Relaxed structures: SrMg2Pt

Films of SrMg2Pt with (11-20) faces were cut to different thicknesses. Each has the bulk's composition, and bare surfaces. Indices refer to the conventional cell of the ordered crystal (R3m). The in-plane lattice was held at the bulk's, and all atoms relaxed.

The (11-20) surface of SrMg2Pt (R3m), 6.9 Å film, relaxed in r2SCAN:
12
Lattice="7.7922 -0.0659 0 -2.2321 5.8539 0 0 0 17.6162" pbc="T T F"
Sr 3.311 3.214 5.904
Mg -0.867 2.517 6.525
Pt 5.064 0.529 6.741
Mg 0.373 5.435 6.692
Sr 7.582 -0.031 8.808
Mg 4.949 2.108 8.808
Pt -0.295 3.778 8.808
Mg 2.193 4.816 8.808
Pt 5.064 0.529 10.875
Mg 0.373 5.435 10.924
Mg -0.867 2.517 11.091
Sr 3.311 3.214 11.712

The (11-20) surface of SrMg2Pt (R3m), 6.9 Å film, relaxed in PBEsol:
12
Lattice="7.6869 0.0108 0 -2.1451 5.7581 0 0 0 17.6162" pbc="T T F"
Sr 3.347 3.247 5.88
Mg -0.777 2.433 6.524
Mg 0.374 5.45 6.743
Pt 5.014 0.551 6.751
Sr 7.424 0.017 8.808
Mg 4.843 2.145 8.808
Pt -0.279 3.713 8.808
Mg 2.216 4.688 8.808
Pt 5.014 0.551 10.865
Mg 0.374 5.45 10.873
Mg -0.777 2.433 11.092
Sr 3.347 3.247 11.736

The (11-20) surface of SrMg2Pt (R3m), 11.5 Å film, relaxed in r2SCAN:
20
Lattice="7.7922 -0.0659 0 -2.2321 5.8539 0 0 0 22.2324" pbc="T T F"
Sr 3.161 3.157 6.25
Mg -0.793 2.494 6.424
Mg 0.425 5.336 6.508
Pt 5.047 0.651 6.762
Sr 7.738 -0.06 8.766
Mg 5.301 2.227 8.844
Pt -0.045 3.656 8.761
Mg 2.034 5.329 8.893
Pt 5.022 0.675 11.116
Mg -0.787 2.546 11.116
Sr 2.689 2.781 11.116
Mg 0.262 5.166 11.116
Mg 2.034 5.329 13.339
Mg 5.301 2.227 13.388
Sr 7.738 -0.06 13.466
Pt -0.045 3.656 13.471
Pt 5.047 0.651 15.47
Mg 0.425 5.336 15.724
Mg -0.793 2.494 15.808
Sr 3.161 3.157 15.982

The (11-20) surface of SrMg2Pt (R3m), 11.5 Å film, relaxed in PBEsol:
20
Lattice="7.6869 0.0108 0 -2.1451 5.7581 0 0 0 22.2324" pbc="T T F"
Sr 3.197 3.211 6.21
Mg -0.689 2.399 6.442
Mg 0.412 5.34 6.557
Pt 4.997 0.678 6.759
Sr 7.613 0.016 8.835
Mg 5.194 2.266 8.834
Pt -0.012 3.595 8.774
Mg 2.094 5.227 8.887
Pt 4.98 0.68 11.116
Mg -0.806 2.544 11.116
Sr 2.652 2.739 11.116
Mg 0.321 5.116 11.116
Mg 2.094 5.227 13.345
Sr 7.613 0.016 13.398
Mg 5.194 2.266 13.399
Pt -0.012 3.595 13.458
Pt 4.997 0.678 15.473
Mg 0.412 5.34 15.676
Mg -0.689 2.399 15.79
Sr 3.197 3.211 16.023

The (11-20) surface of SrMg2Pt (R3m), 13.8 Å film, relaxed in r2SCAN:
24
Lattice="7.7922 -0.0659 0 -2.2321 5.8539 0 0 0 24.5404" pbc="T T F"
Sr 3.239 3.181 6.114
Mg -0.808 2.546 6.436
Mg 0.475 5.359 6.568
Pt 5.096 0.633 6.761
Sr -0.017 0.078 8.72
Mg 5.183 2.218 8.838
Pt -0.082 3.694 8.756
Mg 2.189 5.171 8.885
Mg 0.346 5.178 11.045
Mg -0.896 2.621 11.075
Pt 5.012 0.657 11.167
Sr 2.664 2.791 11.327
Sr 5.444 5.685 13.213
Pt 0 3.617 13.373
Mg 5.358 2.218 13.495
Mg 1.884 5.515 13.466
Mg -0.591 2.277 15.656
Mg 0.171 5.178 15.703
Pt 4.93 0.735 15.785
Sr 2.763 2.972 15.821
Pt 0.084 3.593 17.779
Mg 5.487 2.399 17.972
Mg 1.972 5.44 18.104
Sr 0.459 0.287 18.426

The (11-20) surface of SrMg2Pt (R3m), 13.8 Å film, relaxed in PBEsol:
24
Lattice="7.6869 0.0108 0 -2.1451 5.7581 0 0 0 24.5404" pbc="T T F"
Sr 3.285 3.232 6.073
Mg -0.716 2.467 6.449
Mg 0.478 5.369 6.624
Pt 5.056 0.656 6.77
Sr 7.642 0.093 8.777
Mg 5.058 2.253 8.844
Pt -0.058 3.641 8.763
Mg 2.25 5.048 8.884
Mg 0.385 5.133 11.026
Mg -0.885 2.596 11.074
Pt 4.973 0.665 11.164
Sr 2.649 2.774 11.375
Sr 5.42 5.658 13.165
Pt 0.057 3.538 13.376
Mg 5.301 2.26 13.514
Mg 1.886 5.48 13.466
Mg -0.521 2.163 15.656
Mg 0.142 5.126 15.697
Pt 4.858 0.767 15.777
Sr 2.726 2.967 15.764
Pt 0.14 3.529 17.77
Mg 5.394 2.495 17.917
Mg 2.055 5.351 18.092
Sr 0.514 0.347 18.468
